Relaxed structures: TiPtSi

Hydrostatic pressure was applied to TiPtSi. The atoms and the lattice relaxed at each pressure.

TiPtSi (F-43m), at 3 GPa, relaxed in r2SCAN (VASP):
{"group": "F-43m", "cell": {"a": 5.839}, "sites": [["Pt", "4c", 0.25, 0.25, 0.25], ["Si", "4b", 0, 0, 0.5], ["Ti", "4a", 0, 0, 0]]}

TiPtSi (F-43m), at 3 GPa, relaxed in PBEsol (Quantum ESPRESSO):
{"group": "F-43m", "cell": {"a": 5.806}, "sites": [["Pt", "4c", 0.25, 0.25, 0.25], ["Si", "4b", 0, 0, 0.5], ["Ti", "4a", 0, 0, 0]]}

TiPtSi (F-43m), at 12 GPa, relaxed in r2SCAN (VASP):
{"group": "F-43m", "cell": {"a": 5.757}, "sites": [["Pt", "4c", 0.25, 0.25, 0.25], ["Si", "4b", 0, 0, 0.5], ["Ti", "4a", 0, 0, 0]]}

TiPtSi (F-43m), at 12 GPa, relaxed in PBEsol (Quantum ESPRESSO):
{"group": "F-43m", "cell": {"a": 5.724}, "sites": [["Pt", "4c", 0.25, 0.25, 0.25], ["Si", "4b", 0, 0, 0.5], ["Ti", "4a", 0, 0, 0]]}

TiPtSi (F-43m), at 12 GPa, relaxed in TM (VASP):
{"group": "F-43m", "cell": {"a": 5.736}, "sites": [["Pt", "4c", 0.25, 0.25, 0.25], ["Si", "4b", 0, 0, 0.5], ["Ti", "4a", 0, 0, 0]]}
